Li3WF6 (Fm-3m)

The starting structure is that of Na3MoF6 (Fm-3m), with Na replaced by Li and Mo replaced by W.

How was it computed?
We optimised the atoms and lattice with plane-wave PBEsol in VASP, keeping the symmetry. For comparison we relaxed it with the machine-learned potential PET-MAD-S 1.6.

Computing times, on virtual CPUs of a shared server
Method | k-points | One run
PBEsol (VASP) | 7×7×7 | 78 s on 1 CPU
LAK (VASP) | 7×7×7 | 2.7 min on 1 CPU
PET-MAD-S 1.6 | n/a | under 1 s on 1 CPU
One run is the wall time to compute the 10-atom cell from scratch, at fixed geometry with those k-points, plus any analysis of its bands, orbitals and charges, which differs between methods.

A machine-learned potential finds that this structure, once disturbed, distorts and gains at least 227 meV per atom. The density of states is a broadened average over interpolated bands, and can be 20% or more from the value at the Fermi level itself.

Where are the atoms?
The crystal is cubic (Fm-3m). Its primitive cell in JSON:
{"lattice_angstrom": [[0.0, 3.9417, 3.9417], [3.9417, 0.0, 3.9417], [3.9417, 3.9417, 0.0]], "species": ["Li", "Li", "Li", "F", "F", "F", "F", "F", "F", "W"], "fractional": [[0.25, 0.25, 0.25], [0.75, 0.75, 0.75], [0.5, 0.5, 0.5], [0.2569, 0.2569, 0.7431], [0.2569, 0.7431, 0.7431], [0.7431, 0.7431, 0.2569], [0.2569, 0.7431, 0.2569], [0.7431, 0.2569, 0.7431], [0.7431, 0.2569, 0.2569], [0.0, 0.0, 0.0]]}

What does the calculation predict?
Property | Method and value
Formation energy (eV/atom) | PBEsol gives −2.156, PET-MAD-S 1.6 gives −2.401
Volume per atom (Å³) | PBEsol gives 12.25, PET-MAD-S 1.6 gives 12.09
Density of states at E_F (states/eV per atom) | PBEsol gives 1.56

It has no band gap in PBEsol, and the states at the Fermi level are mainly W d.

What is known of its stability?
At 0 K, PET-MAD-S 1.6 finds it unstable, with imaginary vibration at the zone centre (down to 240i cm⁻¹).